Computed properties of Li2SrCdSb2 (Pmc21)

Li2SrCdSb2 was derived from K2SrCdSb2 (Pmc21) by replacing K by Li.

How was it computed?
Structure relaxed by PBEsol in our DFT code. Also run on that structure: the hybrid HSE06+D3(BJ) (VASP). Relaxed separately: the machine-learned potential PET-MAD-S 1.6.

Computing times, on virtual CPUs of a shared Intel Xeon (Granite Rapids) server
Method | k-points | One run
PBEsol (our DFT code) | 6×3×4 | 47 s on 1 CPU
HSE06+D3(BJ) (VASP) | 3×2×2 | not given
PET-MAD-S 1.6 | n/a | under 1 s on 1 CPU
One run is the wall time to compute the 12-atom cell from scratch, at fixed geometry with those k-points, plus any analysis of its bands, orbitals and charges, which differs between methods.

Where are the atoms?
The crystal is orthorhombic (Pmc21). Its primitive cell in POSCAR format:
Li2SrCdSb2
1.0
4.6035 0 0
0 8.3208 0
0 0 7.917
Li Sr Cd Sb
4 2 2 4
Direct
0.5 0.5625 0.0561
0 0.677 0.3714
0.5 0.4375 0.5561
0 0.323 0.8714
0 0.0765 0.4819
0 0.9235 0.9819
0.5 0.1959 0.1404
0.5 0.8041 0.6404
0 0.3785 0.2263
0.5 0.8593 0.2694
0 0.6215 0.7263
0.5 0.1407 0.7694

What does the calculation predict?
Property | PBEsol | HSE06+D3(BJ) | PET-MAD-S 1.6
Band gap (eV) | 0.42 | 1.06 | n/a
Formation energy (eV/atom) | −0.664 | n/a | −0.789
Volume per atom (Å³) | 25.27 | n/a | 26.44
Bulk modulus (GPa) | 31 | n/a | 27
Harmonic-mean electron mass (m_e) | 0.110 | n/a | n/a
Harmonic-mean hole mass (m_e) | 0.24 | n/a | n/a
Shear modulus (GPa) | 13 | n/a | 18
Debye temperature from elasticity (K) | 186 | n/a | 215
Highest TO phonon at Γ (cm⁻¹) | 340 | n/a | 333

In PBEsol the gap is direct.

What is known of its stability?
At 0 K, PBEsol finds no imaginary vibration at the zone centre.